Relaxed structures: TiMnIrRu

The Ti and Mn atoms of TiMnIrRu were arranged in different patterns on the sites that they share. All patterns used one cell of 16 atoms with 8 of these sites, and the atoms and the lattice relaxed.

TiMnIrRu (F-43m), spin-polarized, relaxed in r2SCAN:
{"group": "F-43m", "cell": {"a": 6.104}, "sites": [["Ir", "4d", 0.25, 0.25, 0.75], ["Mn", "4b", 0, 0, 0.5], ["Ru", "4c", 0.25, 0.25, 0.25], ["Ti", "4a", 0, 0, 0]]}

TiMnIrRu (F-43m), spin-polarized, relaxed in PBEsol:
{"group": "F-43m", "cell": {"a": 6.042}, "sites": [["Ir", "4d", 0.25, 0.25, 0.75], ["Mn", "4b", 0, 0, 0.5], ["Ru", "4c", 0.25, 0.25, 0.25], ["Ti", "4a", 0, 0, 0]]}

TiMnIrRu (P42/mmc), spin-polarized, relaxed in PBEsol:
{"group": "P4_2/mmc", "cell": {"a": 4.205, "c": 6.206}, "sites": [["Ir", "2d", 0, 0.5, 0.5], ["Mn", "2f", 0.5, 0.5, 0.25], ["Ru", "2c", 0, 0.5, 0], ["Ti", "2e", 0, 0, 0.25]]}

TiMnIrRu (P-43m), spin-polarized, relaxed in PBEsol:
{"group": "P-43m", "cell": {"a": 6.047}, "sites": [["Ir", "4e", 0.2511, 0.2511, 0.2511], ["Mn", "1b", 0.5, 0.5, 0.5], ["Mn", "3c", 0, 0.5, 0.5], ["Ru", "4e", 0.2509, 0.2509, 0.7491], ["Ti", "1a", 0, 0, 0], ["Ti", "3d", 0, 0, 0.5]]}

TiMnIrRu (P4/nmm), spin-polarized, relaxed in r2SCAN:
{"group": "P4/nmm", "origin": 2, "cell": {"a": 4.34, "c": 6.068}, "sites": [["Ir", "2c", 0.25, 0.25, 0.7527], ["Mn", "2b", 0.25, 0.75, 0.5], ["Ru", "2c", 0.25, 0.25, 0.2472], ["Ti", "2a", 0.25, 0.75, 0]]}

TiMnIrRu (P4/nmm), spin-polarized, relaxed in PBEsol:
{"group": "P4/nmm", "origin": 2, "cell": {"a": 4.317, "c": 5.932}, "sites": [["Ir", "2c", 0.25, 0.25, 0.7465], ["Mn", "2b", 0.25, 0.75, 0.5], ["Ru", "2c", 0.25, 0.25, 0.2537], ["Ti", "2a", 0.25, 0.75, 0]]}
